Computed properties of In2CS (R3m)

The starting structure is that of InAs (F-43m), with As replaced by equal parts of C and S in one ordered arrangement.

Method
PBE: plane-wave DFT, gave the structure
HSE06+SOC: hybrid DFT, at the PBE geometry
MACE-MPA-0: machine-learned potential, relaxed for itself
r2SCAN: meta-GGA DFT, relaxed for itself

Computing times, on virtual CPUs of a shared Intel Xeon (Granite Rapids) server
Method | k-points | One run
PBE | 9×9×9 | 35 s on 1 CPU
r2SCAN | 9×9×9 | 2.2 min on 1 CPU
HSE06+SOC | 5×5×5 | 5.7 min on 2 CPUs
MACE-MPA-0 | n/a | under 1 s on 1 CPU
One run is the wall time to compute the 4-atom cell from scratch, at fixed geometry with those k-points, plus any analysis of its bands, orbitals and charges, which differs between methods.

The formation energy's elemental references include diamond-cubic C and the S8 molecule.

Structure
The crystal is trigonal (R3m). Its primitive cell in JSON:
{"lattice_angstrom": [[1.9246, 1.1111, 6.7189], [-1.9246, 1.1111, 6.7189], [0.0, -2.2223, 6.7189]], "species": ["C", "S", "In", "In"], "fractional": [[0.9976, 0.9976, 0.9976], [0.5035, 0.5035, 0.5035], [0.6433, 0.6433, 0.6433], [0.1056, 0.1056, 0.1056]]}

Properties
Property | PBE | HSE06+SOC | MACE-MPA-0 | r2SCAN
Band gap (eV) | 0.00 | 0.24 | n/a | 0.00
Formation energy (eV/atom) | 0.236 | n/a | 0.292 | 0.081
Volume per atom (Å³) | 21.55 | n/a | 21.29 | 20.96
Bulk modulus (GPa) | 63 | n/a | 25 | n/a
Shear modulus (GPa) | 28 | n/a | 15 | n/a
Highest TO phonon at Γ (cm⁻¹) | 510 | n/a | 444 | n/a

It has no band gap in PBE.

Stability
At 0 K, PBE finds no imaginary vibration at the zone centre. In PBE it is unstable against its elements.